Relaxed structures: LiIrGa2

In LiIrGa2, every Li atom was replaced by Cu or Ru. Each began in the structure of LiIrGa2, and the atoms and the lattice relaxed within its symmetry.

CuIrGa2 (Fm-3m), unstable to distortion according to a learned potential, relaxed in LDA (GPAW):
{"group": "Fm-3m", "cell": {"a": 5.969}, "sites": [["Cu", "4b", 0, 0, 0.5], ["Ga", "8c", 0.25, 0.25, 0.25], ["Ir", "4a", 0, 0, 0]]}

RuIrGa2 (Fm-3m), relaxed in PBEsol (VASP):
{"group": "Fm-3m", "cell": {"a": 6.002}, "sites": [["Ga", "8c", 0.25, 0.25, 0.25], ["Ir", "4a", 0, 0, 0], ["Ru", "4b", 0, 0, 0.5]]}

RuIrGa2 (Fm-3m), relaxed in LDA (GPAW):
{"group": "Fm-3m", "cell": {"a": 5.962}, "sites": [["Ga", "8c", 0.25, 0.25, 0.25], ["Ir", "4a", 0, 0, 0], ["Ru", "4b", 0, 0, 0.5]]}

CuIrGa2 (Fm-3m), held on the lattice of LiIrGa2, relaxed in PBEsol (VASP):
{"group": "Fm-3m", "cell": {"a": 6.016}, "sites": [["Cu", "4b", 0, 0, 0.5], ["Ga", "8c", 0.25, 0.25, 0.25], ["Ir", "4a", 0, 0, 0]]}

CuIrGa2 (Fm-3m), held on the lattice of LiIrGa2, relaxed in LDA (GPAW):
{"group": "Fm-3m", "cell": {"a": 5.974}, "sites": [["Cu", "4b", 0, 0, 0.5], ["Ga", "8c", 0.25, 0.25, 0.25], ["Ir", "4a", 0, 0, 0]]}
